Relaxed structures: Si3C2Ge

Films of Si3C2Ge with (100) faces were cut to different thicknesses. Each has the bulk's composition, and bare surfaces. Indices refer to the conventional cell of the ordered crystal (Imm2). The in-plane lattice was held at the bulk's, and all atoms relaxed.

Si3C2Ge (Imm2), relaxed in PBE (GPAW):
{"group": "Imm2", "cell": {"a": 3.241, "b": 10.217, "c": 4.853}, "sites": [["C", "4d", 0, 0.1747, 0.9966], ["Ge", "2b", 0, 0.5, 0.9874], ["Si", "2a", 0, 0, 0.8368], ["Si", "4d", 0, 0.3083, 0.7163]]}

The (100) surface of Si3C2Ge (Imm2), 4.9 Å film, relaxed in PBE (GPAW):
18
Lattice="4.8535 0 0 0 10.2168 0 0 0 16.2405" pbc="T T F"
Ge 2.277 0 5.847
C 2.588 3.406 6.56
Si 3.214 5.108 6.624
C 2.588 6.81 6.56
Si 3.539 1.855 6.79
Si 3.539 8.362 6.79
Si 1.127 0 8.12
C 0.13 1.72 8.12
Si 1.489 3.131 8.12
Ge 0.187 5.108 8.12
Si 1.489 7.086 8.12
C 0.13 8.497 8.12
Si 3.539 1.855 9.45
Si 3.539 8.362 9.45
Si 3.214 5.108 9.617
C 2.588 3.406 9.68
C 2.588 6.81 9.68
Ge 2.277 0 10.393

The (100) surface of Si3C2Ge (Imm2), 6.5 Å film, relaxed in PBE (GPAW):
24
Lattice="4.8535 0 0 0 10.2168 0 0 0 17.8608" pbc="T T F"
Ge 2.325 0 5.868
C 2.573 3.416 6.649
Si 3.232 5.108 6.628
C 2.573 6.8 6.649
Si 3.53 1.889 6.836
Si 3.53 8.328 6.836
Si 0.953 0 7.984
C 0.084 1.744 8.086
Si 1.411 3.158 8.081
Ge 0.132 5.108 8.086
Si 1.411 7.059 8.081
C 0.084 8.473 8.086
Ge 2.559 0 9.775
Si 3.838 1.95 9.779
C 2.511 3.365 9.775
C 2.511 6.852 9.775
Si 3.838 8.266 9.779
Si 3.38 5.108 9.877
Si 1.103 3.219 11.025
Si 1.103 6.997 11.025
Si 0.805 0 11.233
C 0.147 1.692 11.212
C 0.147 8.525 11.212
Ge 4.752 5.108 11.993

The (100) surface of Si3C2Ge (Imm2), 8.1 Å film, relaxed in PBE (GPAW):
30
Lattice="4.8535 0 0 0 10.2168 0 0 0 19.4811" pbc="T T F"
Ge 2.355 0 5.729
C 2.549 3.405 6.637
C 2.549 6.812 6.637
Si 3.175 5.108 6.673
Si 3.511 1.879 6.803
Si 3.511 8.338 6.803
Si 1.008 0 7.881
C 0.076 1.722 8.089
Si 1.407 3.133 8.106
Ge 0.148 5.108 8.057
Si 1.407 7.084 8.106
C 0.076 8.495 8.089
Ge 2.436 0 9.741
Si 3.856 1.893 9.741
C 2.473 3.3 9.741
Si 3.247 5.108 9.741
C 2.473 6.917 9.741
Si 3.856 8.324 9.741
C 0.076 1.722 11.392
Si 1.407 3.133 11.375
Ge 0.148 5.108 11.424
Si 1.407 7.084 11.375
C 0.076 8.495 11.392
Si 1.008 0 11.6
Si 3.511 1.879 12.678
Si 3.511 8.338 12.678
C 2.549 3.405 12.845
Si 3.175 5.108 12.808
C 2.549 6.812 12.845
Ge 2.355 0 13.752

The (100) surface of Si3C2Ge (Imm2), 9.7 Å film, relaxed in PBE (GPAW):
36
Lattice="4.8535 0 0 0 10.2168 0 0 0 21.1013" pbc="T T F"
Ge 2.33 0 5.77
C 2.545 3.402 6.644
Si 3.189 5.108 6.64
C 2.545 6.814 6.644
Si 3.49 1.876 6.83
Si 3.49 8.341 6.83
Si 0.982 0 7.899
Ge 0.169 5.108 7.99
C 0.059 1.72 8.107
Si 1.398 3.12 8.106
Si 1.398 7.097 8.106
C 0.059 8.497 8.107
Si 3.268 5.108 9.631
Ge 2.46 0 9.738
C 2.486 3.323 9.747
C 2.486 6.893 9.747
Si 3.844 1.923 9.758
Si 3.844 8.294 9.758
Si 1.417 3.185 11.343
Si 1.417 7.031 11.343
C 0.059 1.785 11.355
Ge 0.034 5.108 11.363
C 0.059 8.432 11.355
Si 0.841 0 11.47
Si 3.824 1.989 12.996
C 2.486 3.388 12.994
C 2.486 6.829 12.994
Si 3.824 8.228 12.996
Ge 2.596 0 13.112
Si 3.409 5.108 13.202
Si 1.064 3.233 14.271
Si 1.064 6.984 14.271
Si 0.762 0 14.462
C 0.118 1.706 14.457
C 0.118 8.511 14.457
Ge 4.757 5.108 15.331
